Computed properties of WMo2STe5 (Cm)

This crystal was modelled from WMo2SSe5 (Cm; itself made from MoSe2 by substitution) by replacing Se by Te.

Method
The geometry is from r2SCAN+rVV10 (our DFT code, 500 eV cutoff) under symmetry constraints. Single-point runs followed with the hybrid HSE06 (VASP). Values from rVV10 (our DFT code) follow a separate relaxation.

Computing times, on virtual CPUs of a shared AMD EPYC server
Method | k-points | One run
r2SCAN+rVV10 (our DFT code) | 7×4×7 | 2.8 min on 1 CPU
r2SCAN+rVV10 (VASP) | 7×4×7 | not given
rVV10 (our DFT code) | 7×4×7 | 1.9 min on 1 CPU
HSE06 (VASP) | 4×2×4 | not given
DD-r2SCANH (VASP) | 4×2×4 | not given
One run is the wall time to compute the 9-atom cell from scratch, at fixed geometry with those k-points, plus any analysis of its bands, orbitals and charges, which differs between methods. One run of DD-r2SCANH (VASP) leaves out the run for its permittivity.

Spin-orbit coupling is left out of the properties listed below, though the crystal holds Te and W. The formation energy's elemental references include the S8 molecule.

Structure
Monoclinic, Cm (No. 8), with a = 18.045 Å, b = 3.476 Å, c = 7.379 Å, β = 105.3°
S 2a (0.2452, 0, 0.206)
Te 2a (0.8614, 0, 0.756), 2a (0.9132, 0, 0.264), 2a (0.1950, 0, 0.738), 2a (0.5288, 0, 0.754), 2a (0.5875, 0, 0.260)
Mo 2a (0.1158, 0, 0.004), 2a (0.4451, 0, 0.011)
W 2a (0.7744, 0, 0.005)

Properties
Property | Method and value
Band gap (eV) | r2SCAN+rVV10 gives 0.89, HSE06 gives 1.24, rVV10 gives 0.69
Formation energy (eV/atom) | r2SCAN+rVV10 gives −0.348, rVV10 gives −0.233
Volume per atom (Å³) | r2SCAN+rVV10 gives 24.80, rVV10 gives 25.54
Bulk modulus (GPa) | rVV10 gives 40
Harmonic-mean electron mass (m_e) | r2SCAN+rVV10 gives 0.612, rVV10 gives 0.647

In r2SCAN+rVV10 the gap is indirect; the valence edge is mainly Mo d and W d.

Stability
At 0 K, r2SCAN+rVV10 finds no imaginary vibration at the zone centre.